Crystal record: AgVSi2O6 (C2/c)

The starting structure is that of LiFeSi2O6 (C2/c), with Fe replaced by V, and Li replaced by Ag.

VASP relaxed the atoms and the lattice in PBE+U, with PBE PAW potentials (O, Si, V_pv, Ag), a 520 eV cutoff, Gaussian smearing of 0.05 eV, U = 3.25 eV on V d and 4×4×5 k-points along the computed cell's own vectors. r2SCAN was run once at that geometry, with no U, from the same starting spins. The spins are collinear and spin–orbit coupling is left out, so no moment has an orbital part. An atom's moment is the part within a sphere round it, so the atoms' moments needn't add up to the cell's. In a test, such moments on V to Ni lay typically 0.2 to 0.4 μB from measured ordered moments. In a test, a search of spin orders like the one below ended with antiparallel spins for three in four known antiferromagnets, and with parallel ones for seven in eight ferromagnets.

Computing times, on virtual CPUs of a shared server
Method | k-points | Work | Runs | Total CPU time
PBE+U (VASP) | 4×4×5 | 1 cell of 20 atoms, relaxed | 3 | 4.4 h
r2SCAN (VASP) | 4×4×5 | 1 cell of 20 atoms, fixed geometry | 1 | 52 min
A total includes any relaxation, mostly from another method's geometry, and further runs for band edges, spin states, other properties or references, whose cells and meshes can differ.

The PBE+U formation energy is against the pure elements, each relaxed by the same method but with no U on V. It includes the fitted corrections of Wang et al. (2021) that the Materials Project uses: −0.687 eV for each O and −1.700 eV for each V. In a test on known compounds, such values lay typically 0.05 eV per atom from measured enthalpies, and over 0.18 in one case of ten. It doesn't show whether the crystal is stable against other compounds.

Property | Method and value
Net spin moment of the 20-atom cell | PBE+U gives 4.00 μB, r2SCAN gives 4.00 μB
Formation energy | PBE+U gives −2.596 eV/atom
Volume | PBE+U gives 11.59 Å³ per atom

In PBE+U the state given has parallel spins, and a gap at the computed k-points. Its spins started with sizes of 3 μB on V. The crystal was first relaxed from a start with parallel spins, and one other pattern of signs was then tried at that geometry. The first state is the one given. The other had antiparallel spins that cancel, and lay 2 meV per atom of V above it. So small a difference leaves the true order open. The relaxation kept the symmetry of the atoms and their starting spins. Any distortions of under 0.02 Å were then averaged out.

The crystal is monoclinic, C2/c (No. 15), with a = 9.871 Å, b = 9.055 Å, c = 5.418 Å, β = 106.8°. These and the sites are of the conventional cell, and the computed one has 20 atoms.

Element | Site | Position | Spin moment in PBE+U (μB) | Spin moment in r2SCAN (μB)
O | 8f | 0.1172, 0.0705, 0.1410 | −0.01 | 0.00
O | 8f | 0.3491, 0.0068, 0.0084 | 0.00 | 0.00
O | 8f | 0.3592, 0.2512, 0.2894 | 0.00 | 0.00
Si | 8f | 0.2915, 0.0878, 0.2338 | 0.00 | 0.00
V | 4e | 0, 0.0971, 3/4 | 1.90 | 1.86
Ag | 4e | 0, 0.2975, 1/4 | 0.00 | 0.00